Orthorhombic Ag5CuBi2 from first principles

This crystal was built from Ag5CuSn2 (Pmm2; itself made from Ag3Sn by substitution) by replacing Sn by Bi.

How was it computed?
Structure relaxed by PBE in the program VASP. Relaxed separately: the machine-learned potential PET-MAD-S 1.6.

Computing times, on virtual CPUs of a shared server
Method | k-points | One run
PBE (VASP) | 8×6×7 | 2.2 min on 6 CPUs
LAK (VASP) | 8×6×7 | 4.7 min on 16 CPUs
PET-MAD-S 1.6 | n/a | under 1 s on 1 CPU
One run is the wall time to compute the 8-atom cell from scratch, at fixed geometry with those k-points, plus any analysis of its bands, orbitals and charges, which differs between methods.

The density of states is a broadened average over interpolated bands, and can be 20% or more from the value at the Fermi level itself.

Where are the atoms?
Orthorhombic, Pmm2 (No. 25), with a = 4.724 Å, b = 5.906 Å, c = 5.885 Å
Cu 1b (0, 1/2, 0.263)
Ag 1c (1/2, 0, 0.726), 2g (0, 0.254, 0.865), 2h (1/2, 0.256, 0.149)
Bi 1a (0, 0, 0.367), 1d (1/2, 1/2, 0.616)

What does the calculation predict?
Method | Formation energy (eV/atom) | Volume per atom (Å³) | Bulk modulus (GPa) | Density of states at E_F (states/eV per atom)
PBE | 0.084 | 20.52 | n/a | 0.38
PET-MAD-S 1.6 | 0.128 | 19.91 | 76 | n/a

It has no band gap in PBE.

What is known of its stability?
At 0 K, PET-MAD-S 1.6 finds no imaginary vibration in a supercell of 64 atoms. In PBE it is unstable against its elements.